Relaxed structures: NaSb

Films of NaSb with (001) faces were cut to different thicknesses. Each has the bulk's composition, and bare surfaces. The in-plane lattice was held at the bulk's, and all atoms relaxed.

NaSb (P21/c), relaxed in PBE (VASP):
{"group": "P2_1/c", "cell": {"a": 6.791, "b": 6.409, "c": 12.543, "beta": 117.12}, "sites": [["Na", "4e", 0.2297, 0.5942, 0.3269], ["Na", "4e", 0.2322, 0.1659, 0.5428], ["Sb", "4e", 0.2901, 0.6639, 0.604], ["Sb", "4e", 0.3073, 0.0908, 0.2985]]}

The (001) surface of NaSb (P21/c), 5.6 Å film, relaxed in PBE (VASP):
8
Lattice="6.7936 0 0 0 6.4088 0 0 0 17.6241" pbc="T T F"
Na 1.211 2.211 6.814
Sb 1.481 5.42 7.175
Na 4.211 0.562 8.028
Sb 3.617 3.689 8.237
Sb 0.31 0.485 9.387
Na 6.51 3.767 9.596
Sb 2.447 2.215 10.449
Na 2.717 5.415 10.81

The (001) surface of NaSb (P21/c), 11.2 Å film, relaxed in PBE (VASP):
16
Lattice="6.7936 0 0 0 6.4088 0 0 0 23.2054" pbc="T T F"
Na 1.196 2.196 6.783
Sb 1.462 5.375 7.139
Na 4.206 0.5 8.058
Sb 3.62 3.697 8.169
Sb 0.381 0.498 9.344
Na 6.455 3.789 9.7
Sb 2.547 2.169 10.393
Na 2.612 5.322 11.115
Na 5.244 1.087 12.09
Sb 5.309 4.24 12.812
Na 1.4 2.62 13.505
Sb 0.681 5.91 13.862
Sb 4.236 2.712 15.036
Na 3.65 5.909 15.147
Sb 6.394 1.034 16.066
Na 6.66 4.213 16.423

The (001) surface of NaSb (P21/c), 16.7 Å film, relaxed in PBE (VASP):
24
Lattice="6.7936 0 0 0 6.4088 0 0 0 28.7867" pbc="T T F"
Na 1.17 2.218 6.773
Sb 1.448 5.394 7.128
Na 4.19 0.519 8.056
Sb 3.6 3.715 8.167
Sb 0.364 0.515 9.332
Na 6.447 3.8 9.685
Sb 2.53 2.183 10.39
Na 2.595 5.343 11.1
Na 5.231 1.09 12.091
Sb 5.291 4.274 12.774
Na 1.384 2.617 13.512
Sb 0.686 5.849 13.834
Sb 4.304 2.645 14.953
Na 3.606 5.821 15.275
Sb 6.492 1.07 16.013
Na 6.552 4.295 16.695
Na 2.395 2.138 17.687
Sb 2.46 5.387 18.397
Na 5.337 0.596 19.102
Sb 4.626 3.72 19.455
Sb 1.39 0.51 20.62
Na 0.8 3.723 20.73
Sb 3.542 2.189 21.659
Na 3.82 5.423 22.014
